Relaxed structures: ZrVW

In ZrVW, every Zr atom was replaced by Sc, Ti or Hf. Each began in the structure of ZrVW, and the atoms and the lattice relaxed within its symmetry.

ZrVW (Imma), relaxed in LDA (SIESTA):
{"group": "Imma", "cell": {"a": 5.223, "b": 5.231, "c": 7.347}, "sites": [["V", "4b", 0, 0, 0.5], ["W", "4c", 0.25, 0.25, 0.25], ["Zr", "4e", 0, 0.25, 0.8746]]}

ScVW (Imma), spin-polarized, relaxed in LDA (SIESTA) (doubtful):
{"group": "Imma", "cell": {"a": 5.209, "b": 5.238, "c": 7.318}, "sites": [["Sc", "4e", 0, 0.25, 0.6256], ["V", "4c", 0.25, 0.25, 0.25], ["W", "4a", 0, 0, 0]]}

TiVW (Imma), relaxed in LDA (SIESTA):
{"group": "Imma", "cell": {"a": 4.981, "b": 5.155, "c": 7.134}, "sites": [["Ti", "4e", 0, 0.25, 0.6253], ["V", "4c", 0.25, 0.25, 0.25], ["W", "4a", 0, 0, 0]]}

HfVW (Imma), relaxed in LDA (SIESTA):
{"group": "Imma", "cell": {"a": 5.166, "b": 5.212, "c": 7.29}, "sites": [["Hf", "4e", 0, 0.25, 0.6245], ["V", "4c", 0.25, 0.25, 0.25], ["W", "4a", 0, 0, 0]]}

TiVW (Imma), held on the lattice of ZrVW, relaxed in PBE (VASP):
{"group": "Imma", "cell": {"a": 5.31, "b": 5.325, "c": 7.479}, "sites": [["Ti", "4e", 0, 0.25, 0.876], ["V", "4b", 0, 0, 0.5], ["W", "4c", 0.25, 0.25, 0.25]]}

TiVW (Imma), held on the lattice of ZrVW, relaxed in LDA (SIESTA):
{"group": "Imma", "cell": {"a": 5.224, "b": 5.231, "c": 7.345}, "sites": [["Ti", "4e", 0, 0.25, 0.8757], ["V", "4b", 0, 0, 0.5], ["W", "4c", 0.25, 0.25, 0.25]]}
